Computed properties of BiTaSe4 (P-6m2)

This crystal was built from BiTaS4 (P-6m2; itself made from MoS2 by substitution) by replacing S by Se.

How was it computed?
We optimised the atoms and lattice with plane-wave PBE+D3(BJ) in VASP, keeping the symmetry. We then ran LAK (VASP) on the result.

Computing times, on virtual CPUs of a shared server
Method | k-points | One run
PBE+D3(BJ) (VASP) | 13×13×3 | 2.1 min on 1 CPU
LAK (VASP) | 13×13×3 | 8.5 min on 1 CPU
One run is the wall time to compute the 6-atom cell from scratch, at fixed geometry with those k-points, plus any analysis of its bands, orbitals and charges, which differs between methods.

The density of states is a broadened average over interpolated bands, and can be 20% or more from the value at the Fermi level itself.

Where are the atoms?
The crystal is hexagonal, P-6m2 (No. 187), with a = 3.556 Å, c = 13.237 Å. Its sites are Se 2i (2/3, 1/3, 0.3761), 2h (1/3, 2/3, 0.1528); Ta 1d (1/3, 2/3, 1/2); Bi 1e (2/3, 1/3, 0).

What does the calculation predict?
Property | PBE+D3(BJ) | LAK
Formation energy (eV/atom) | −0.323 | n/a
Volume per atom (Å³) | 24.16 | n/a
Density of states at E_F (states/eV per atom) | 0.75 | 0.69

It has no band gap in PBE+D3(BJ), and the states at the Fermi level are mainly Se p and Ta d.